Relaxed structures: Ga2AlNP2

One point defect at a time was put into Ga2AlNP2: N vacancy; P interstitial. The perfect cell has 30 atoms. Its lattice was held, and the atoms relaxed.

A neutral N vacancy in Ga2AlNP2 (Imm2), 30-atom cell, relaxed in PBEsol (VASP):
29
Lattice="-7.2322 3.6656 0 -3.6161 -7.3311 0 5.4242 1.8328 7.5088" pbc="T T T"
P -3.617 -5.449 0.997
P -7.231 1.783 0.997
P -7.175 -1.857 1.148
P -3.674 -1.809 1.148
P -3.616 1.833 1.067
Ga -1.826 -5.462 2.44
Ga -1.791 -1.869 2.44
Ga -5.425 1.806 2.469
Ga -1.807 1.86 2.469
Ga -5.424 -1.833 2.672
P -1.833 -0.01 3.816
P 1.833 0.01 3.816
P -1.808 -3.666 3.872
P -5.501 -3.726 4.011
P -5.347 0.06 4.011
Ga 0 0 5.183
Ga -3.603 -3.686 5.306
Ga -0.013 -3.645 5.306
Ga -3.5 -0.02 5.473
Ga -3.733 3.685 5.473
N -3.622 -1.903 6.328
N -0.14 -1.779 6.255
N 0.14 1.779 6.255
N 3.622 1.903 6.328
Al -5.424 -1.833 7.121
Al -1.867 -1.824 7.17
Al 1.517 -1.724 7.169
Al -1.517 1.724 7.169
Al 1.867 1.824 7.17

A neutral P interstitial in Ga2AlNP2 (Imm2), 30-atom cell, spin-polarized, relaxed in PBEsol (VASP):
31
Lattice="-7.2322 3.6656 0 -3.6161 -7.3311 0 5.4242 1.8328 7.5088" pbc="T T T"
P -3.583 -5.593 0.957
P -7.243 -1.846 1.091
P -3.693 -1.835 1.074
P -3.692 1.892 1.161
P -7.148 1.775 1.254
Ga -1.863 -1.739 2.424
Ga -1.758 1.729 2.359
Ga -1.819 -5.482 2.467
Ga -5.476 -1.861 2.53
Ga -5.392 1.906 2.704
P -5.365 -3.787 3.742
P -1.825 -3.593 3.781
P -5.384 -0.029 3.949
P -1.827 0.018 3.878
P 1.835 0.129 4.028
Ga -0.024 -3.194 5.146
Ga -3.605 -3.676 5.214
Ga -3.484 3.323 5.204
Ga -0.055 0.148 5.314
Ga -3.589 -0.091 5.353
N -2.875 4.832 6.219
N -3.382 -1.912 6.265
N 0.021 -1.603 6.296
N -3.676 1.704 6.329
N -0.335 1.915 6.278
P 3.234 2.33 6.521
Al 1.781 -1.826 7.146
Al -4.997 -2.032 7.228
Al -1.697 -1.83 7.176
Al -1.987 1.851 7.248
Al 1.155 1.88 7.395
